Relaxed structures: CrRu2ZnGa

In CrRu2ZnGa, every Ga atom was replaced by Mg, Cd or Hg. Each began in the structure of CrRu2ZnGa, and the atoms and the lattice relaxed within its symmetry.

CrRu2ZnGa (Pmmn), spin-polarized, relaxed in PBEsol:
{"group": "Pmmn", "origin": 2, "cell": {"a": 2.968, "b": 14.857, "c": 5.954}, "sites": [["Cr", "2a", 0.25, 0.25, 0.3872], ["Cr", "2a", 0.25, 0.25, 0.8664], ["Ga", "4e", 0.25, 0.0521, 0.3627], ["Ru", "4e", 0.25, 0.6478, 0.3784], ["Ru", "4e", 0.25, 0.6564, 0.8713], ["Zn", "4e", 0.25, 0.0529, 0.8867]]}

CrRu2ZnCd (Pmmn), held on the lattice of CrRu2ZnGa, spin-polarized, relaxed in PBEsol:
{"group": "Pmmn", "origin": 2, "cell": {"a": 2.968, "b": 14.858, "c": 5.954}, "sites": [["Cd", "4e", 0.25, 0.0458, 0.3523], ["Cr", "2a", 0.25, 0.25, 0.3807], ["Cr", "2a", 0.25, 0.25, 0.8618], ["Ru", "4e", 0.25, 0.6567, 0.3723], ["Ru", "4e", 0.25, 0.6634, 0.8811], ["Zn", "4e", 0.25, 0.0587, 0.8925]]}
